Relaxed structures: Nb2Sn2S7Se

In Nb2Sn2S7Se, every Nb atom was replaced by V, Ta or Re. Each began in the structure of Nb2Sn2S7Se, and the atoms and the lattice relaxed within its symmetry.

Nb2Sn2S7Se (P3m1), relaxed in r2SCAN+rVV10:
{"group": "P3m1", "cell": {"a": 3.541, "c": 23.917}, "sites": [["Nb", "1a", 0, 0, 0.5011], ["Nb", "1a", 0, 0, 0.7415], ["S", "1b", "1/3", "2/3", 0.0625], ["S", "1b", "1/3", "2/3", 0.3179], ["S", "1b", "1/3", "2/3", 0.562], ["S", "1c", "2/3", "1/3", 0.1919], ["S", "1c", "2/3", "1/3", 0.4403], ["S", "1c", "2/3", "1/3", 0.6815], ["S", "1c", "2/3", "1/3", 0.9364], ["Se", "1b", "1/3", "2/3", 0.8101], ["Sn", "1a", 0, 0, 0.255], ["Sn", "1a", 0, 0, 0.9996]]}

Nb2Sn2S7Se (P3m1), relaxed in rVV10:
{"group": "P3m1", "cell": {"a": 3.598, "c": 23.697}, "sites": [["Nb", "1a", 0, 0, 0.5006], ["Nb", "1a", 0, 0, 0.7418], ["S", "1b", "1/3", "2/3", 0.0646], ["S", "1b", "1/3", "2/3", 0.3195], ["S", "1b", "1/3", "2/3", 0.5625], ["S", "1c", "2/3", "1/3", 0.1897], ["S", "1c", "2/3", "1/3", 0.4388], ["S", "1c", "2/3", "1/3", 0.681], ["S", "1c", "2/3", "1/3", 0.9347], ["Se", "1b", "1/3", "2/3", 0.8122], ["Sn", "1a", 0, 0, 0.2547], ["Sn", "1a", 0, 0, 0.9999]]}

V2Sn2S7Se (P3m1), spin-polarized, unstable to distortion according to a learned potential, relaxed in r2SCAN+rVV10:
{"group": "P3m1", "cell": {"a": 3.509, "c": 23.522}, "sites": [["S", "1b", "1/3", "2/3", 0.0621], ["S", "1b", "1/3", "2/3", 0.3231], ["S", "1b", "1/3", "2/3", 0.561], ["S", "1c", "2/3", "1/3", 0.1941], ["S", "1c", "2/3", "1/3", 0.4486], ["S", "1c", "2/3", "1/3", 0.6814], ["S", "1c", "2/3", "1/3", 0.9331], ["Se", "1b", "1/3", "2/3", 0.801], ["Sn", "1a", 0, 0, 0.2587], ["Sn", "1a", 0, 0, 0.9977], ["V", "1a", 0, 0, 0.5046], ["V", "1a", 0, 0, 0.7346]]}

V2Sn2S7Se (P3m1), spin-polarized, unstable to distortion according to a learned potential, relaxed in rVV10:
{"group": "P3m1", "cell": {"a": 3.566, "c": 23.262}, "sites": [["S", "1b", "1/3", "2/3", 0.064], ["S", "1b", "1/3", "2/3", 0.3251], ["S", "1b", "1/3", "2/3", 0.5614], ["S", "1c", "2/3", "1/3", 0.1921], ["S", "1c", "2/3", "1/3", 0.4475], ["S", "1c", "2/3", "1/3", 0.6811], ["S", "1c", "2/3", "1/3", 0.9309], ["Se", "1b", "1/3", "2/3", 0.8026], ["Sn", "1a", 0, 0, 0.2587], ["Sn", "1a", 0, 0, 0.9975], ["V", "1a", 0, 0, 0.5042], ["V", "1a", 0, 0, 0.7349]]}

Ta2Sn2S7Se (P3m1), relaxed in r2SCAN+rVV10:
{"group": "P3m1", "cell": {"a": 3.533, "c": 23.992}, "sites": [["S", "1b", "1/3", "2/3", 0.0625], ["S", "1b", "1/3", "2/3", 0.3176], ["S", "1b", "1/3", "2/3", 0.5613], ["S", "1c", "2/3", "1/3", 0.1917], ["S", "1c", "2/3", "1/3", 0.4408], ["S", "1c", "2/3", "1/3", 0.6824], ["S", "1c", "2/3", "1/3", 0.9366], ["Se", "1b", "1/3", "2/3", 0.8098], ["Sn", "1a", 0, 0, 0.2547], ["Sn", "1a", 0, 0, 0.9997], ["Ta", "1a", 0, 0, 0.501], ["Ta", "1a", 0, 0, 0.7419]]}

Ta2Sn2S7Se (P3m1), relaxed in rVV10:
{"group": "P3m1", "cell": {"a": 3.592, "c": 23.783}, "sites": [["S", "1b", "1/3", "2/3", 0.0646], ["S", "1b", "1/3", "2/3", 0.3191], ["S", "1b", "1/3", "2/3", 0.562], ["S", "1c", "2/3", "1/3", 0.1896], ["S", "1c", "2/3", "1/3", 0.4395], ["S", "1c", "2/3", "1/3", 0.6816], ["S", "1c", "2/3", "1/3", 0.9349], ["Se", "1b", "1/3", "2/3", 0.8117], ["Sn", "1a", 0, 0, 0.2543], ["Sn", "1a", 0, 0, 0], ["Ta", "1a", 0, 0, 0.5007], ["Ta", "1a", 0, 0, 0.742]]}

Re2Sn2S7Se (P3m1), spin-polarized, unstable to distortion according to a learned potential, relaxed in r2SCAN+rVV10:
{"group": "P3m1", "cell": {"a": 3.593, "c": 23.17}, "sites": [["Re", "1a", 0, 0, 0.5064], ["Re", "1a", 0, 0, 0.7345], ["S", "1b", "1/3", "2/3", 0.0615], ["S", "1b", "1/3", "2/3", 0.3223], ["S", "1b", "1/3", "2/3", 0.5626], ["S", "1c", "2/3", "1/3", 0.1939], ["S", "1c", "2/3", "1/3", 0.4501], ["S", "1c", "2/3", "1/3", 0.6803], ["S", "1c", "2/3", "1/3", 0.933], ["Se", "1b", "1/3", "2/3", 0.8], ["Sn", "1a", 0, 0, 0.2582], ["Sn", "1a", 0, 0, 0.9973]]}

Re2Sn2S7Se (P3m1), spin-polarized, unstable to distortion according to a learned potential, relaxed in rVV10:
{"group": "P3m1", "cell": {"a": 3.602, "c": 22.898}, "sites": [["Re", "1a", 0, 0, 0.5048], ["Re", "1a", 0, 0, 0.7348], ["S", "1b", "1/3", "2/3", 0.0631], ["S", "1b", "1/3", "2/3", 0.3267], ["S", "1b", "1/3", "2/3", 0.5628], ["S", "1c", "2/3", "1/3", 0.1925], ["S", "1c", "2/3", "1/3", 0.4479], ["S", "1c", "2/3", "1/3", 0.68], ["S", "1c", "2/3", "1/3", 0.9288], ["Se", "1b", "1/3", "2/3", 0.8028], ["Sn", "1a", 0, 0, 0.2596], ["Sn", "1a", 0, 0, 0.9962]]}

V2Sn2S7Se (P3m1), held on the lattice of Nb2Sn2S7Se, spin-polarized, relaxed in r2SCAN+rVV10:
{"group": "P3m1", "cell": {"a": 3.541, "c": 23.911}, "sites": [["S", "1b", "1/3", "2/3", 0.0603], ["S", "1b", "1/3", "2/3", 0.322], ["S", "1b", "1/3", "2/3", 0.5603], ["S", "1c", "2/3", "1/3", 0.1958], ["S", "1c", "2/3", "1/3", 0.4503], ["S", "1c", "2/3", "1/3", 0.6826], ["S", "1c", "2/3", "1/3", 0.9341], ["Se", "1b", "1/3", "2/3", 0.7993], ["Sn", "1a", 0, 0, 0.2589], ["Sn", "1a", 0, 0, 0.9973], ["V", "1a", 0, 0, 0.505], ["V", "1a", 0, 0, 0.7341]]}

V2Sn2S7Se (P3m1), held on the lattice of Nb2Sn2S7Se, spin-polarized, relaxed in rVV10:
{"group": "P3m1", "cell": {"a": 3.598, "c": 23.7}, "sites": [["S", "1b", "1/3", "2/3", 0.0621], ["S", "1b", "1/3", "2/3", 0.3242], ["S", "1b", "1/3", "2/3", 0.5604], ["S", "1c", "2/3", "1/3", 0.1942], ["S", "1c", "2/3", "1/3", 0.4494], ["S", "1c", "2/3", "1/3", 0.682], ["S", "1c", "2/3", "1/3", 0.932], ["Se", "1b", "1/3", "2/3", 0.8006], ["Sn", "1a", 0, 0, 0.2593], ["Sn", "1a", 0, 0, 0.9972], ["V", "1a", 0, 0, 0.5046], ["V", "1a", 0, 0, 0.7342]]}
